Relaxed structures from a DFT study of Bi on Y's site in Y2O3 (Ia-3)

They can include metastable forms and reference structures, such as a clean host or a free molecule. Learned potentials proposed many of the starting structures, and made any amorphous part.

A periodic cell (BiO48Y31, charge +2), relaxed in r2SCAN:
80
Lattice="0 0 -10.6087 0 10.6087 0 10.6087 0 0" pbc="T T T"
Y 7.921 2.314 -10.602
Y 2.676 3.019 -10.574
O 9.191 9.288 -9.691
O 3.824 1.385 -9.567
O 6.809 3.926 -9.573
O 1.49 6.718 -9.565
O 9.692 1.411 -9.292
O 1.043 3.826 -9.226
O 6.345 6.813 -9.244
O 4.216 9.118 -9.234
O 1.317 9.693 -9.199
O 6.719 1.046 -9.119
O 3.924 4.263 -9.11
O 9.23 6.395 -9.118
Y 5.318 2.66 -8.298
Y 0.01 7.924 -8.297
Y 7.61 5.319 -7.955
Y 3.016 0.036 -7.935
Y 2.313 5.32 -7.95
Y 8.292 10.599 -7.924
Y 0.036 2.677 -7.593
Y 5.284 7.949 -7.614
O 1.384 1.044 -6.785
O 9.239 4.266 -6.814
O 3.917 6.353 -6.789
O 6.68 9.568 -6.815
O 4.262 1.499 -6.686
O 6.352 3.82 -6.693
O 1.037 6.812 -6.683
O 9.559 9.115 -6.721
O 9.117 1.377 -6.396
O 6.788 6.69 -6.358
O 1.498 3.924 -6.348
O 3.796 9.24 -6.345
Y -0.001 -0.001 -5.308
Y 5.303 0 -5.308
Y 2.662 2.314 -5.292
Y 7.95 2.997 -5.325
Y -0.001 5.304 -5.308
Y 5.305 5.306 -5.307
Y 2.656 7.611 -5.289
Y 7.944 8.293 -5.318
O 6.811 1.366 -4.266
O 3.82 3.919 -4.257
O 9.111 6.683 -4.267
O 1.489 9.231 -4.218
O 1.047 1.491 -3.892
O 9.568 3.797 -3.93
O 4.253 6.788 -3.921
O 6.343 9.111 -3.928
O 3.927 1.038 -3.799
O 6.689 4.253 -3.824
O 1.364 6.344 -3.799
O 9.222 9.567 -3.832
Y 5.319 2.656 -2.998
Y 10.566 7.936 -3.018
Y 2.315 0.008 -2.688
Y 2.995 5.289 -2.659
Y 8.291 5.292 -2.666
Y 7.592 10.565 -2.675
Y 10.598 2.685 -2.319
Y 5.29 7.947 -2.318
O 1.375 4.214 -1.495
O 6.681 6.344 -1.5
O 3.889 9.561 -1.494
O 9.287 0.92 -1.417
O 6.393 1.492 -1.381
O 4.264 3.799 -1.371
O 9.566 6.778 -1.389
O 0.92 9.193 -1.323
O 9.116 3.89 -1.05
O 3.798 6.682 -1.04
O 6.777 9.222 -1.042
O 1.412 1.32 -0.919
Y 5.302 0.002 -0.004
Y 5.303 5.304 -0.001
Y 10.607 5.304 -0.001
Y 7.936 7.591 -0.045
Y 2.685 8.294 -0.01
Bi 10.604 10.602 -0.008

A periodic cell (BiO48Y31), relaxed in r2SCAN:
80
Lattice="0 0 -10.6087 0 10.6087 0 10.6087 0 0" pbc="T T T"
Y 2.674 8.274 -10.604
O 3.806 1.372 -9.572
O 6.793 3.922 -9.575
O 1.497 6.665 -9.57
O 9.056 9.188 -9.503
O 9.506 1.547 -9.206
O 1.048 3.798 -9.237
O 6.346 6.783 -9.237
O 4.278 9.111 -9.234
O 6.673 1.041 -9.124
O 3.931 4.257 -9.123
O 9.23 6.324 -9.122
O 1.412 9.498 -9.064
Y 5.304 2.645 -8.309
Y 10.598 7.93 -8.288
Y 2.311 5.294 -7.965
Y 7.611 5.293 -7.962
Y 3.012 10.604 -7.954
Y 8.283 0.007 -7.944
Y 0.002 2.657 -7.607
Y 5.312 7.95 -7.618
O 1.38 1.04 -6.812
O 9.23 4.259 -6.798
O 3.931 6.341 -6.809
O 6.683 9.561 -6.798
O 4.266 1.488 -6.689
O 6.348 3.803 -6.69
O 1.045 6.783 -6.688
O 9.567 9.11 -6.676
O 1.497 3.922 -6.352
O 6.803 6.677 -6.354
O 3.821 9.222 -6.352
O 9.119 1.376 -6.339
Y 2.655 2.302 -5.316
Y 7.957 2.994 -5.308
Y 0.003 5.298 -5.313
Y 5.307 5.298 -5.313
Y 2.657 7.601 -5.317
Y 7.96 8.296 -5.309
Y 0.002 10.603 -5.31
Y 5.308 10.604 -5.314
O 6.792 1.374 -4.273
O 3.813 3.921 -4.27
O 9.118 6.675 -4.271
O 1.496 9.22 -4.286
O 1.05 1.487 -3.946
O 9.569 3.814 -3.937
O 4.266 6.793 -3.935
O 6.348 9.109 -3.937
O 3.932 1.036 -3.828
O 6.684 4.257 -3.817
O 1.383 6.336 -3.828
O 9.235 9.556 -3.809
Y 5.302 2.647 -3.007
Y 0.002 7.938 -3.018
Y 3.001 5.303 -2.662
Y 8.303 5.302 -2.658
Y 2.331 10.589 -2.68
Y 7.604 10.604 -2.671
Y 0.014 2.666 -2.337
Y 5.312 7.951 -2.317
O 9.198 1.107 -1.565
O 1.384 4.271 -1.5
O 6.682 6.339 -1.501
O 3.944 9.556 -1.503
O 6.334 1.486 -1.389
O 4.266 3.812 -1.389
O 9.567 6.8 -1.385
O 1.115 9.049 -1.419
O 1.554 1.404 -1.114
O 9.119 3.935 -1.054
O 3.821 6.675 -1.05
O 6.81 9.225 -1.053
Y 7.941 2.321 -0.021
Y 2.664 3.003 -0.008
Y 0.002 5.298 -0.006
Y 5.307 5.297 -0.008
Y 7.949 7.594 -0.006
Bi 0.004 10.602 -0.008
Y 5.308 10.602 -0.007

A periodic cell (BiO48Y31, charge -2), relaxed in r2SCAN:
80
Lattice="0 0 -10.6087 0 10.6087 0 10.6087 0 0" pbc="T T T"
Y 2.609 2.957 -10.553
Y 7.963 7.627 -10.582
Y 2.685 8.235 -10.604
Bi 0.411 0.404 -10.206
O 3.892 1.39 -9.599
O 6.782 3.922 -9.579
O 1.498 6.646 -9.574
O 8.928 9.107 -9.32
O 9.341 1.645 -9.152
O 1.017 3.883 -9.216
O 6.331 6.771 -9.229
O 4.308 9.126 -9.232
O 6.655 1.032 -9.117
O 3.922 4.254 -9.105
O 9.219 6.285 -9.129
O 1.48 9.325 -8.948
Y 5.316 2.637 -8.316
Y 10.549 7.924 -8.28
Y 2.972 0.053 -8.005
Y 2.299 5.304 -7.968
Y 7.616 5.277 -7.966
Y 8.248 0.001 -7.936
Y 0.068 2.596 -7.653
Y 5.312 7.966 -7.616
O 9.236 4.253 -6.802
O 3.938 6.344 -6.808
O 6.672 9.558 -6.772
O 1.402 1.009 -6.722
O 4.268 1.503 -6.691
O 6.355 3.8 -6.681
O 1.039 6.767 -6.684
O 9.57 9.096 -6.619
O 1.511 3.909 -6.353
O 3.817 9.226 -6.352
O 9.139 1.374 -6.317
O 6.809 6.67 -6.348
Y 2.649 2.288 -5.299
Y 7.978 2.989 -5.309
Y 5.309 5.298 -5.309
Y 10.608 5.29 -5.327
Y 2.65 7.603 -5.331
Y 7.968 8.291 -5.287
Y 5.295 10.597 -5.312
Y 10.605 10.598 -5.292
O 6.785 1.377 -4.287
O 3.813 3.926 -4.261
O 9.119 6.666 -4.273
O 1.49 9.207 -4.325
O 1.044 1.484 -3.959
O 9.569 3.832 -3.949
O 4.268 6.796 -3.936
O 6.346 9.107 -3.938
O 3.935 1.026 -3.836
O 6.682 4.257 -3.811
O 1.389 6.315 -3.838
O 9.237 9.54 -3.783
Y 5.288 2.638 -3.002
Y 0.036 7.947 -2.983
Y 7.641 0.023 -2.653
Y 8.301 5.319 -2.651
Y 2.336 10.531 -2.681
Y 3.001 5.299 -2.64
Y 0.012 2.671 -2.371
Y 5.33 7.958 -2.315
O 9.12 1.287 -1.691
O 1.386 4.288 -1.478
O 6.679 6.335 -1.499
O 1.311 8.895 -1.513
O 3.999 9.557 -1.508
O 6.302 1.48 -1.399
O 4.266 3.805 -1.381
O 9.552 6.821 -1.382
O 1.655 1.454 -1.274
O 6.834 9.226 -1.063
O 9.107 3.987 -1.05
O 3.847 6.658 -1.048
Y 7.935 2.33 -0.071
Y 0.002 5.318 -0.013
Y 5.306 5.281 -0.01
Y 5.329 10.595 -0.006

A periodic cell (BiO48Y31, charge -1, atomic moments summing to 0.7 μB), relaxed in r2SCAN:
80
Lattice="0 0 -10.6087 0 10.6087 0 10.6087 0 0" pbc="T T T"
Y 2.639 2.973 -10.604
Y 7.976 7.63 -10.591
Y 2.688 8.249 -10.595
Bi 0.139 0.127 -10.479
O 3.831 1.374 -9.583
O 6.781 3.93 -9.566
O 1.504 6.634 -9.569
O 9.033 9.178 -9.401
O 9.379 1.603 -9.167
O 1.035 3.818 -9.232
O 6.352 6.788 -9.228
O 4.299 9.114 -9.23
O 6.647 1.037 -9.114
O 3.926 4.251 -9.12
O 9.227 6.309 -9.12
O 1.451 9.366 -9.003
Y 5.302 2.64 -8.308
Y 10.583 7.918 -8.267
Y 2.986 0.002 -7.98
Y 2.31 5.289 -7.965
Y 7.615 5.287 -7.959
Y 8.262 0.011 -7.931
Y 0.015 2.626 -7.632
Y 5.317 7.955 -7.611
O 1.387 1.023 -6.788
O 9.238 4.256 -6.796
O 3.939 6.338 -6.806
O 6.679 9.556 -6.777
O 4.264 1.486 -6.692
O 6.351 3.801 -6.68
O 1.052 6.768 -6.675
O 9.568 9.099 -6.637
O 1.499 3.913 -6.354
O 9.128 1.375 -6.319
O 6.812 6.673 -6.344
O 3.823 9.225 -6.349
Y 2.653 2.298 -5.316
Y 7.968 2.995 -5.303
Y 0.007 5.298 -5.307
Y 5.313 5.3 -5.306
Y 2.659 7.602 -5.318
Y 7.97 8.296 -5.286
Y 0.005 10.6 -5.303
Y 5.311 10.604 -5.308
O 6.801 1.377 -4.267
O 3.814 3.926 -4.268
O 9.13 6.681 -4.26
O 1.499 9.214 -4.296
O 1.049 1.492 -3.971
O 9.568 3.829 -3.94
O 4.274 6.799 -3.932
O 6.359 9.117 -3.924
O 3.943 1.039 -3.837
O 6.686 4.262 -3.807
O 1.39 6.339 -3.818
O 9.246 9.56 -3.789
Y 5.301 2.646 -3.004
Y 0.027 7.963 -2.976
Y 3.007 5.303 -2.65
Y 2.351 10.571 -2.688
Y 7.643 0.014 -2.643
Y 8.308 5.32 -2.649
Y 0.023 2.675 -2.357
Y 5.333 7.957 -2.31
O 9.191 1.204 -1.586
O 1.388 4.287 -1.491
O 6.694 6.346 -1.488
O 3.981 9.555 -1.506
O 6.322 1.486 -1.392
O 4.269 3.81 -1.38
O 9.573 6.817 -1.373
O 1.217 9.02 -1.427
O 1.615 1.438 -1.24
O 9.112 3.968 -1.051
O 3.842 6.665 -1.05
O 6.83 9.233 -1.046
Y 7.931 2.338 -0.035
Y 0.004 5.302 -0.004
Y 5.311 5.298 -0.002
Y 5.315 10.601 -0.005

A periodic cell (BiO48Y31, charge +1, atomic moments summing to 0.9 μB), relaxed in r2SCAN:
80
Lattice="0 0 -10.6087 0 10.6087 0 10.6087 0 0" pbc="T T T"
Y 2.671 3.007 -10.597
O 3.818 1.376 -9.573
O 6.803 3.922 -9.577
O 1.495 6.688 -9.57
O 9.123 9.237 -9.596
O 9.591 1.483 -9.251
O 1.047 3.808 -9.234
O 6.346 6.795 -9.242
O 4.251 9.111 -9.236
O 6.697 1.04 -9.123
O 3.93 4.259 -9.119
O 9.232 6.356 -9.123
O 1.369 9.584 -9.129
Y 5.312 2.651 -8.306
Y 0.002 7.924 -8.296
Y 2.314 5.304 -7.96
Y 7.613 5.304 -7.961
Y 3.016 0.013 -7.949
Y 8.292 10.605 -7.936
Y 0.022 2.661 -7.603
Y 5.3 7.947 -7.618
O 1.385 1.038 -6.803
O 9.237 4.259 -6.809
O 3.926 6.343 -6.801
O 6.683 9.562 -6.81
O 4.267 1.491 -6.69
O 6.353 3.808 -6.694
O 1.043 6.795 -6.688
O 9.564 9.109 -6.702
O 9.12 1.374 -6.368
O 1.499 3.921 -6.353
O 6.797 6.679 -6.357
O 3.811 9.229 -6.351
Y 2.66 2.305 -5.307
Y 7.957 2.993 -5.318
Y 0.003 5.298 -5.313
Y 5.308 5.298 -5.312
Y 2.658 7.605 -5.306
Y 7.955 8.291 -5.317
Y 0.003 10.602 -5.313
Y 5.307 10.602 -5.312
O 6.803 1.368 -4.273
O 3.817 3.917 -4.268
O 9.115 6.676 -4.272
O 1.495 9.223 -4.255
O 1.05 1.487 -3.922
O 9.572 3.801 -3.936
O 4.262 6.788 -3.931
O 6.348 9.105 -3.935
O 3.931 1.034 -3.815
O 6.689 4.253 -3.823
O 1.378 6.337 -3.816
O 9.229 9.56 -3.822
Y 5.313 2.65 -3.007
Y 10.592 7.934 -3.021
Y 3.003 5.293 -2.663
Y 8.3 5.293 -2.665
Y 2.323 10.601 -2.687
Y 7.597 10.584 -2.676
Y 0.004 2.673 -2.328
Y 5.302 7.946 -2.319
O 9.245 1.014 -1.496
O 1.383 4.242 -1.501
O 6.685 6.338 -1.505
O 3.917 9.556 -1.501
O 6.364 1.487 -1.388
O 4.268 3.801 -1.382
O 9.568 6.788 -1.39
O 1.023 9.114 -1.374
O 9.118 3.909 -1.054
O 6.796 9.22 -1.051
O 1.49 1.36 -1.027
O 3.811 6.675 -1.047
Y 7.931 2.315 -0.009
Y 0.003 5.298 -0.008
Y 5.307 5.298 -0.008
Y 7.944 7.589 -0.027
Y 2.682 8.283 -0.006
Bi 0.003 10.604 -0.007
Y 5.307 10.603 -0.008

A periodic cell (BiO48Y31, charge +2), relaxed in r2SCAN:
80
Lattice="0 0 -10.6087 0 10.6087 0 10.6087 0 0" pbc="T T T"
O 6.794 3.936 -9.567
O 1.486 6.721 -9.558
O 9.167 9.239 -9.563
O 3.693 1.328 -9.487
O 9.56 1.501 -9.237
O 1.032 3.834 -9.237
O 6.317 6.831 -9.236
O 4.221 9.212 -9.156
O 6.665 1.05 -9.125
O 3.924 4.245 -9.125
O 9.219 6.36 -9.103
O 1.468 9.651 -9.036
Y 5.332 2.689 -8.319
Y 10.594 7.934 -8.281
Bi 3.028 -0.001 -7.956
Y 8.304 0 -7.958
Y 2.308 5.305 -7.959
Y 7.612 5.305 -7.96
Y 10.593 2.676 -7.637
Y 5.33 7.919 -7.598
O 1.468 0.962 -6.882
O 4.222 1.397 -6.762
O 9.218 4.251 -6.815
O 3.923 6.363 -6.79
O 6.664 9.556 -6.794
O 6.318 3.778 -6.683
O 1.032 6.777 -6.681
O 9.561 9.109 -6.681
O 9.167 1.371 -6.354
O 1.486 3.89 -6.361
O 6.794 6.672 -6.352
O 3.694 9.28 -6.428
Y 2.655 2.322 -5.279
Y 7.966 2.987 -5.308
Y 5.303 5.302 -5.295
Y 10.598 5.287 -5.302
Y 2.611 7.581 -5.289
Y 7.965 8.283 -5.303
Y 5.348 10.596 -5.268
Y 10.598 10.571 -5.288
O 6.797 1.361 -4.28
O 3.807 3.918 -4.268
O 9.122 6.68 -4.26
O 1.497 9.221 -4.248
O 1.052 1.497 -3.97
O 9.559 3.803 -3.936
O 4.254 6.807 -3.932
O 6.345 9.113 -3.929
O 3.936 1.041 -3.834
O 6.683 4.254 -3.819
O 1.376 6.336 -3.817
O 9.239 9.563 -3.814
Y 5.31 2.662 -2.999
Y -0.001 7.943 -2.981
Y 2.317 0 -2.655
Y 7.629 0 -2.656
Y 2.998 5.305 -2.654
Y 8.297 5.304 -2.654
Y 10.606 2.666 -2.327
Y 5.308 7.948 -2.311
O 9.238 1.045 -1.495
O 1.376 4.271 -1.494
O 6.682 6.356 -1.491
O 3.936 9.569 -1.475
O 6.344 1.495 -1.381
O 4.254 3.801 -1.377
O 9.557 6.806 -1.373
O 1.052 9.113 -1.338
O 1.498 1.388 -1.062
O 9.123 3.928 -1.047
O 3.808 6.691 -1.039
O 6.796 9.248 -1.031
Y 5.347 0.013 -0.041
Y 10.599 0.039 -0.022
Y 7.964 2.325 -0.007
Y 2.612 3.029 -0.018
Y 5.303 5.306 -0.014
Y 10.598 5.322 -0.008
Y 7.965 7.623 -0.002
Y 2.655 8.288 -0.032

A periodic cell (BiO48Y31), relaxed in r2SCAN:
80
Lattice="0 0 -10.6087 0 10.6087 0 10.6087 0 0" pbc="T T T"
Y 5.313 5.306 -10.607
O 3.87 1.416 -9.636
O 6.81 3.925 -9.567
O 1.499 6.67 -9.567
O 9.108 9.224 -9.564
O 4.309 9.051 -9.272
O 9.577 1.49 -9.233
O 1.049 3.809 -9.23
O 6.365 6.787 -9.225
O 1.338 9.517 -9.161
O 6.696 1.04 -9.116
O 3.935 4.266 -9.117
O 9.238 6.337 -9.119
Y 5.327 2.662 -8.31
Y 10.599 7.937 -8.298
Y 2.317 5.302 -7.955
Y 7.62 5.303 -7.954
Bi 2.992 10.606 -7.955
Y 8.311 10.607 -7.955
Y 10.602 2.667 -7.61
Y 5.326 7.945 -7.601
O 1.339 1.084 -6.752
O 9.239 4.268 -6.793
O 3.935 6.34 -6.794
O 6.696 9.565 -6.795
O 6.366 3.821 -6.686
O 1.049 6.796 -6.681
O 9.576 9.115 -6.678
O 4.314 1.561 -6.634
O 9.108 1.381 -6.347
O 1.499 3.935 -6.343
O 6.809 6.681 -6.343
O 3.868 9.191 -6.277
Y 5.329 0.01 -5.294
Y 10.599 0.004 -5.287
Y 2.656 2.321 -5.286
Y 7.962 3 -5.303
Y 0.007 5.304 -5.301
Y 5.312 5.299 -5.304
Y 2.656 7.598 -5.293
Y 7.965 8.301 -5.302
O 3.82 3.929 -4.253
O 9.121 6.68 -4.26
O 1.494 9.231 -4.267
O 6.815 1.382 -4.249
O 1.05 1.492 -3.909
O 9.573 3.81 -3.924
O 4.27 6.788 -3.923
O 6.363 9.117 -3.924
O 3.936 1.047 -3.801
O 6.69 4.26 -3.809
O 1.384 6.345 -3.806
O 9.236 9.562 -3.805
Y 5.315 2.651 -2.989
Y 0.005 7.953 -2.999
Y 3.006 5.302 -2.652
Y 8.309 5.303 -2.652
Y 2.316 10.607 -2.651
Y 7.621 10.606 -2.651
Y 0.008 2.653 -2.304
Y 5.316 7.954 -2.314
O 9.236 1.046 -1.498
O 1.384 4.261 -1.496
O 6.69 6.344 -1.493
O 3.936 9.557 -1.501
O 6.364 1.488 -1.379
O 4.271 3.818 -1.38
O 9.574 6.795 -1.378
O 1.051 9.112 -1.392
O 6.814 9.222 -1.052
O 1.494 1.375 -1.034
O 9.121 3.924 -1.043
O 3.821 6.675 -1.05
Y 7.965 2.305 0.001
Y 2.658 3.008 -0.011
Y 0.006 5.301 -0.001
Y 7.963 7.606 -0.001
Y 2.656 8.282 -0.019
Y 5.327 10.597 -0.009
Y 10.597 10.603 -0.018

A periodic cell (BiO48Y31, charge -2), relaxed in r2SCAN:
80
Lattice="0 0 -10.6087 0 10.6087 0 10.6087 0 0" pbc="T T T"
Y 5.298 5.315 -10.602
Y 7.966 7.606 -10.604
Y 5.279 10.575 -10.559
O 4.035 1.565 -9.881
O 6.793 3.921 -9.583
O 1.5 6.67 -9.585
O 9.1 9.229 -9.579
O 9.568 1.5 -9.261
O 4.288 8.916 -9.298
O 1.281 9.522 -9.35
O 1.032 3.816 -9.247
O 6.388 6.774 -9.228
O 6.705 1.022 -9.108
O 3.915 4.294 -9.126
O 9.25 6.337 -9.121
Y 5.255 2.6 -8.327
Y 0.054 7.982 -8.276
Y 2.296 5.298 -7.968
Y 7.614 5.294 -7.966
Y 8.314 10.605 -7.97
Y 10.593 2.673 -7.631
Y 5.33 7.957 -7.591
Bi 2.6 10.144 -7.64
O 9.235 4.258 -6.802
O 3.912 6.332 -6.819
O 6.725 9.579 -6.816
O 1.299 1.175 -6.723
O 6.383 3.843 -6.704
O 0.975 6.694 -6.701
O 9.528 9.094 -6.691
O 4.392 1.69 -6.519
O 9.1 1.372 -6.367
O 1.497 3.935 -6.345
O 6.805 6.679 -6.348
O 4.114 9.071 -6.042
Y 2.598 7.64 -5.378
Y 5.363 0.068 -5.329
Y 2.682 2.336 -5.301
Y 7.947 2.994 -5.324
Y 5.29 5.298 -5.325
Y 10.607 5.285 -5.305
Y 7.954 8.304 -5.306
Y 0.048 10.55 -5.349
O 9.102 6.669 -4.262
O 6.846 1.402 -4.222
O 3.813 3.943 -4.249
O 1.503 9.221 -4.22
O 1.053 1.478 -3.916
O 9.547 3.8 -3.931
O 4.273 6.779 -3.934
O 6.395 9.131 -3.915
O 3.947 1.055 -3.777
O 6.678 4.268 -3.819
O 1.369 6.351 -3.832
O 9.246 9.554 -3.821
Y 5.313 2.65 -2.977
Y 0 7.954 -3.013
Y 2.316 0.008 -2.658
Y 3.004 5.326 -2.681
Y 8.293 5.301 -2.659
Y 7.617 10.601 -2.649
Y 0.003 2.653 -2.33
Y 5.314 7.963 -2.34
O 9.219 1.071 -1.53
O 1.364 4.28 -1.532
O 6.685 6.343 -1.5
O 3.933 9.547 -1.514
O 6.368 1.472 -1.384
O 4.272 3.862 -1.411
O 9.566 6.794 -1.387
O 1.028 9.12 -1.438
O 1.47 1.392 -1.06
O 3.82 6.675 -1.078
O 6.822 9.21 -1.057
O 9.106 3.93 -1.05
Y 10.571 0.006 -0.073
Y 2.655 8.277 -0.055
Y 7.932 2.305 -0.006
Y 2.673 3.01 -0.032
Y -0.001 5.307 -0.004

A periodic cell (BiO48Y31, charge -1, atomic moments summing to 0.7 μB), relaxed in r2SCAN:
80
Lattice="0 0 -10.6087 0 10.6087 0 10.6087 0 0" pbc="T T T"
Y 0.021 0.012 -10.598
Y 2.642 2.988 -10.584
Y 5.306 5.305 -10.602
Y 7.959 7.603 -10.605
O 4.052 1.491 -9.792
O 6.818 3.93 -9.57
O 1.503 6.659 -9.569
O 9.104 9.223 -9.558
O 4.312 9.04 -9.32
O 9.568 1.494 -9.228
O 1.02 3.854 -9.224
O 6.362 6.788 -9.224
O 1.308 9.443 -9.172
O 6.732 1.033 -9.112
O 3.932 4.27 -9.106
O 9.233 6.334 -9.12
Y 5.345 2.656 -8.326
Y 10.594 7.921 -8.286
Bi 2.78 0.265 -8.148
Y 2.312 5.299 -7.95
Y 7.611 5.315 -7.951
Y 8.32 10.603 -7.949
Y 0.021 2.647 -7.62
Y 5.271 7.996 -7.595
O 9.246 4.268 -6.799
O 3.925 6.325 -6.795
O 6.703 9.577 -6.805
O 4.274 1.61 -6.658
O 6.378 3.826 -6.688
O 1.043 6.784 -6.674
O 9.573 9.104 -6.662
O 1.298 1.077 -6.635
O 9.105 1.378 -6.341
O 1.502 3.928 -6.336
O 6.793 6.689 -6.342
O 3.948 9.118 -6.149
Y 5.293 0.01 -5.336
Y 2.655 2.321 -5.263
Y 7.965 2.999 -5.308
Y 0.008 5.3 -5.3
Y 5.305 5.297 -5.312
Y 2.67 7.603 -5.29
Y 7.946 8.297 -5.304
Y 10.583 10.599 -5.249
O 6.818 1.39 -4.256
O 9.114 6.673 -4.262
O 3.823 3.927 -4.244
O 1.481 9.219 -4.249
O 1.044 1.483 -3.881
O 9.575 3.804 -3.922
O 4.273 6.764 -3.912
O 6.361 9.126 -3.931
O 3.937 1.055 -3.799
O 6.69 4.262 -3.811
O 1.375 6.33 -3.787
O 9.224 9.54 -3.788
Y 5.32 2.646 -2.981
Y 0.006 7.947 -2.988
Y 7.62 0.001 -2.663
Y 8.305 5.299 -2.653
Y 3.009 5.29 -2.642
Y 2.324 10.597 -2.647
Y 0.011 2.647 -2.297
Y 5.32 7.949 -2.329
O 9.248 1.041 -1.494
O 1.383 4.254 -1.486
O 6.688 6.334 -1.493
O 3.952 9.546 -1.519
O 6.392 1.483 -1.39
O 4.272 3.819 -1.377
O 9.566 6.792 -1.377
O 1.059 9.114 -1.39
O 1.508 1.373 -1.053
O 3.824 6.668 -1.052
O 6.841 9.204 -1.08
O 9.119 3.925 -1.046
Y 7.972 2.3 -0.001
Y 0.007 5.304 0
Y 2.672 8.27 -0.012
Y 5.367 10.563 -0.004

A periodic cell (BiO48Y31, charge +1, atomic moments summing to 0.9 μB), relaxed in r2SCAN:
80
Lattice="0 0 -10.6087 0 10.6087 0 10.6087 0 0" pbc="T T T"
Y 7.969 7.613 -10.605
O 3.797 1.37 -9.564
O 6.807 3.929 -9.567
O 1.498 6.696 -9.564
O 9.144 9.231 -9.564
O 9.575 1.496 -9.233
O 1.046 3.819 -9.232
O 6.346 6.806 -9.228
O 4.268 9.119 -9.216
O 6.687 1.043 -9.118
O 3.933 4.256 -9.119
O 9.235 6.347 -9.108
O 1.404 9.587 -9.096
Y 5.333 2.674 -8.313
Y 10.605 7.936 -8.289
Y 2.316 5.303 -7.955
Y 7.621 5.303 -7.956
Bi 3.018 10.607 -7.956
Y 8.314 10.607 -7.955
Y 10.605 2.67 -7.622
Y 5.333 7.93 -7.598
O 1.404 1.019 -6.815
O 9.234 4.259 -6.803
O 3.933 6.35 -6.791
O 6.686 9.562 -6.795
O 4.269 1.487 -6.694
O 6.347 3.798 -6.684
O 1.047 6.788 -6.68
O 9.576 9.111 -6.679
O 9.144 1.376 -6.347
O 1.498 3.91 -6.348
O 6.807 6.676 -6.345
O 3.797 9.236 -6.347
Y 5.342 -0.001 -5.281
Y 2.659 2.32 -5.279
Y 7.97 2.993 -5.305
Y 0.004 5.296 -5.302
Y 5.311 5.299 -5.3
Y 2.641 7.589 -5.289
Y 7.971 8.293 -5.302
Y 10.603 10.589 -5.284
O 6.81 1.373 -4.264
O 3.819 3.922 -4.259
O 9.126 6.68 -4.258
O 1.501 9.225 -4.258
O 1.054 1.494 -3.938
O 9.572 3.807 -3.928
O 4.269 6.796 -3.926
O 6.356 9.113 -3.928
O 3.94 1.042 -3.815
O 6.691 4.257 -3.813
O 1.386 6.338 -3.81
O 9.24 9.561 -3.806
Y 5.317 2.653 -2.992
Y 0.009 7.946 -2.99
Y 7.625 -0.001 -2.652
Y 3.008 5.304 -2.65
Y 8.308 5.301 -2.651
Y 2.321 10.606 -2.651
Y 0.006 2.658 -2.312
Y 5.314 7.953 -2.31
O 9.24 1.042 -1.495
O 1.385 4.266 -1.494
O 6.691 6.35 -1.491
O 3.94 9.565 -1.486
O 6.355 1.49 -1.376
O 4.268 3.808 -1.377
O 9.57 6.8 -1.375
O 1.053 9.111 -1.364
O 1.502 1.381 -1.046
O 9.127 3.925 -1.042
O 3.819 6.684 -1.041
O 6.811 9.232 -1.04
Y 10.605 0.017 -0.017
Y 7.969 2.312 -0.001
Y 2.641 3.016 -0.012
Y 0.004 5.312 -0.002
Y 5.312 5.305 -0.003
Y 2.659 8.287 -0.025
Y 5.342 10.606 -0.021
